Relaxed structures: KSrSb

In KSrSb, every Sb atom was replaced by P, As or Bi. Each began in the structure of KSrSb, and the atoms and the lattice relaxed within its symmetry.

KSrSb (P4/nmm), unstable to distortion according to a learned potential, relaxed in PBEsol (VASP):
{"group": "P4/nmm", "origin": 2, "cell": {"a": 5.55, "c": 8.332}, "sites": [["K", "2c", 0.25, 0.25, 0.6243], ["Sb", "2c", 0.25, 0.25, 0.2104], ["Sr", "2a", 0.25, 0.75, 0]]}

KSrSb (P4/nmm), unstable to distortion according to a learned potential, relaxed in r2SCAN (VASP):
{"group": "P4/nmm", "origin": 2, "cell": {"a": 5.625, "c": 8.4}, "sites": [["K", "2c", 0.25, 0.25, 0.6234], ["Sb", "2c", 0.25, 0.25, 0.2086], ["Sr", "2a", 0.25, 0.75, 0]]}

KSrSb (P4/nmm), unstable to distortion according to a learned potential, relaxed in LDA (GPAW):
{"group": "P4/nmm", "origin": 2, "cell": {"a": 5.444, "c": 8.186}, "sites": [["K", "2c", 0.25, 0.25, 0.6258], ["Sb", "2c", 0.25, 0.25, 0.2143], ["Sr", "2a", 0.25, 0.75, 0]]}

KSrSb (P4/nmm), unstable to distortion according to a learned potential, relaxed in LAK (VASP):
{"group": "P4/nmm", "origin": 2, "cell": {"a": 5.617, "c": 8.498}, "sites": [["K", "2c", 0.25, 0.25, 0.6253], ["Sb", "2c", 0.25, 0.25, 0.2137], ["Sr", "2a", 0.25, 0.75, 0]]}

KSrSb (P4/nmm), unstable to distortion according to a learned potential, relaxed in AM05 (SIESTA):
{"group": "P4/nmm", "origin": 2, "cell": {"a": 5.574, "c": 8.352}, "sites": [["K", "2c", 0.25, 0.25, 0.6259], ["Sb", "2c", 0.25, 0.25, 0.2094], ["Sr", "2a", 0.25, 0.75, 0]]}

KSrP (P4/nmm), unstable to distortion according to a learned potential, relaxed in PBEsol (VASP):
{"group": "P4/nmm", "origin": 2, "cell": {"a": 5.292, "c": 7.487}, "sites": [["K", "2c", 0.25, 0.25, 0.6097], ["P", "2c", 0.25, 0.25, 0.1915], ["Sr", "2a", 0.25, 0.75, 0]]}

KSrP (P4/nmm), unstable to distortion according to a learned potential, relaxed in r2SCAN (VASP):
{"group": "P4/nmm", "origin": 2, "cell": {"a": 5.341, "c": 7.562}, "sites": [["K", "2c", 0.25, 0.25, 0.6104], ["P", "2c", 0.25, 0.25, 0.1913], ["Sr", "2a", 0.25, 0.75, 0]]}

KSrP (P4/nmm), unstable to distortion according to a learned potential, relaxed in LDA (GPAW):
{"group": "P4/nmm", "origin": 2, "cell": {"a": 5.205, "c": 7.374}, "sites": [["K", "2c", 0.25, 0.25, 0.6125], ["P", "2c", 0.25, 0.25, 0.1959], ["Sr", "2a", 0.25, 0.75, 0]]}

KSrP (P4/nmm), unstable to distortion according to a learned potential, relaxed in LAK (VASP):
{"group": "P4/nmm", "origin": 2, "cell": {"a": 5.325, "c": 7.574}, "sites": [["K", "2c", 0.25, 0.25, 0.611], ["P", "2c", 0.25, 0.25, 0.1947], ["Sr", "2a", 0.25, 0.75, 0]]}

KSrP (P4/nmm), unstable to distortion according to a learned potential, relaxed in AM05 (SIESTA):
{"group": "P4/nmm", "origin": 2, "cell": {"a": 5.291, "c": 7.534}, "sites": [["K", "2c", 0.25, 0.25, 0.613], ["P", "2c", 0.25, 0.25, 0.1942], ["Sr", "2a", 0.25, 0.75, 0]]}

KSrAs (P4/nmm), unstable to distortion according to a learned potential, relaxed in PBEsol (VASP):
{"group": "P4/nmm", "origin": 2, "cell": {"a": 5.384, "c": 7.698}, "sites": [["As", "2c", 0.25, 0.25, 0.1958], ["K", "2c", 0.25, 0.25, 0.6134], ["Sr", "2a", 0.25, 0.75, 0]]}

KSrAs (P4/nmm), unstable to distortion according to a learned potential, relaxed in r2SCAN (VASP):
{"group": "P4/nmm", "origin": 2, "cell": {"a": 5.433, "c": 7.762}, "sites": [["As", "2c", 0.25, 0.25, 0.1952], ["K", "2c", 0.25, 0.25, 0.6131], ["Sr", "2a", 0.25, 0.75, 0]]}

KSrAs (P4/nmm), unstable to distortion according to a learned potential, relaxed in LDA (GPAW):
{"group": "P4/nmm", "origin": 2, "cell": {"a": 5.29, "c": 7.571}, "sites": [["As", "2c", 0.25, 0.25, 0.2001], ["K", "2c", 0.25, 0.25, 0.6157], ["Sr", "2a", 0.25, 0.75, 0]]}

KSrAs (P4/nmm), unstable to distortion according to a learned potential, relaxed in LAK (VASP):
{"group": "P4/nmm", "origin": 2, "cell": {"a": 5.431, "c": 7.81}, "sites": [["As", "2c", 0.25, 0.25, 0.1992], ["K", "2c", 0.25, 0.25, 0.6143], ["Sr", "2a", 0.25, 0.75, 0]]}

KSrAs (P4/nmm), unstable to distortion according to a learned potential, relaxed in AM05 (SIESTA):
{"group": "P4/nmm", "origin": 2, "cell": {"a": 5.398, "c": 7.729}, "sites": [["As", "2c", 0.25, 0.25, 0.1963], ["K", "2c", 0.25, 0.25, 0.6158], ["Sr", "2a", 0.25, 0.75, 0]]}

KSrBi (P4/nmm), relaxed in PBEsol (VASP):
{"group": "P4/nmm", "origin": 2, "cell": {"a": 5.614, "c": 8.499}, "sites": [["Bi", "2c", 0.25, 0.25, 0.2142], ["K", "2c", 0.25, 0.25, 0.6268], ["Sr", "2a", 0.25, 0.75, 0]]}

KSrBi (P4/nmm), relaxed in LDA (GPAW):
{"group": "P4/nmm", "origin": 2, "cell": {"a": 5.508, "c": 8.348}, "sites": [["Bi", "2c", 0.25, 0.25, 0.2181], ["K", "2c", 0.25, 0.25, 0.6282], ["Sr", "2a", 0.25, 0.75, 0]]}

KSrBi (P4/nmm), relaxed in LAK (VASP):
{"group": "P4/nmm", "origin": 2, "cell": {"a": 5.705, "c": 8.718}, "sites": [["Bi", "2c", 0.25, 0.25, 0.2193], ["K", "2c", 0.25, 0.25, 0.6294], ["Sr", "2a", 0.25, 0.75, 0]]}

KSrBi (P4/nmm), relaxed in AM05 (SIESTA):
{"group": "P4/nmm", "origin": 2, "cell": {"a": 5.634, "c": 8.534}, "sites": [["Bi", "2c", 0.25, 0.25, 0.2138], ["K", "2c", 0.25, 0.25, 0.6288], ["Sr", "2a", 0.25, 0.75, 0]]}

KSrAs (P4/nmm), held on the lattice of KSrSb, relaxed in HSE06 (VASP):
{"group": "P4/nmm", "origin": 2, "cell": {"a": 5.627, "c": 8.404}, "sites": [["As", "2c", 0.25, 0.25, 0.1831], ["K", "2c", 0.25, 0.25, 0.6006], ["Sr", "2a", 0.25, 0.75, 0]]}

KSrAs (P4/nmm), held on the lattice of KSrSb, relaxed in PBEsol (VASP):
{"group": "P4/nmm", "origin": 2, "cell": {"a": 5.551, "c": 8.331}, "sites": [["As", "2c", 0.25, 0.25, 0.1848], ["K", "2c", 0.25, 0.25, 0.6034], ["Sr", "2a", 0.25, 0.75, 0]]}

KSrAs (P4/nmm), held on the lattice of KSrSb, relaxed in r2SCAN (VASP):
{"group": "P4/nmm", "origin": 2, "cell": {"a": 5.625, "c": 8.4}, "sites": [["As", "2c", 0.25, 0.25, 0.1833], ["K", "2c", 0.25, 0.25, 0.6016], ["Sr", "2a", 0.25, 0.75, 0]]}

KSrAs (P4/nmm), held on the lattice of KSrSb, relaxed in LDA (GPAW):
{"group": "P4/nmm", "origin": 2, "cell": {"a": 5.444, "c": 8.187}, "sites": [["As", "2c", 0.25, 0.25, 0.1893], ["K", "2c", 0.25, 0.25, 0.6039], ["Sr", "2a", 0.25, 0.75, 0]]}

KSrAs (P4/nmm), held on the lattice of KSrSb, relaxed in LAK (VASP):
{"group": "P4/nmm", "origin": 2, "cell": {"a": 5.618, "c": 8.497}, "sites": [["As", "2c", 0.25, 0.25, 0.1873], ["K", "2c", 0.25, 0.25, 0.6018], ["Sr", "2a", 0.25, 0.75, 0]]}

KSrAs (P4/nmm), held on the lattice of KSrSb, relaxed in AM05 (SIESTA):
{"group": "P4/nmm", "origin": 2, "cell": {"a": 5.574, "c": 8.352}, "sites": [["As", "2c", 0.25, 0.25, 0.1867], ["K", "2c", 0.25, 0.25, 0.6072], ["Sr", "2a", 0.25, 0.75, 0]]}
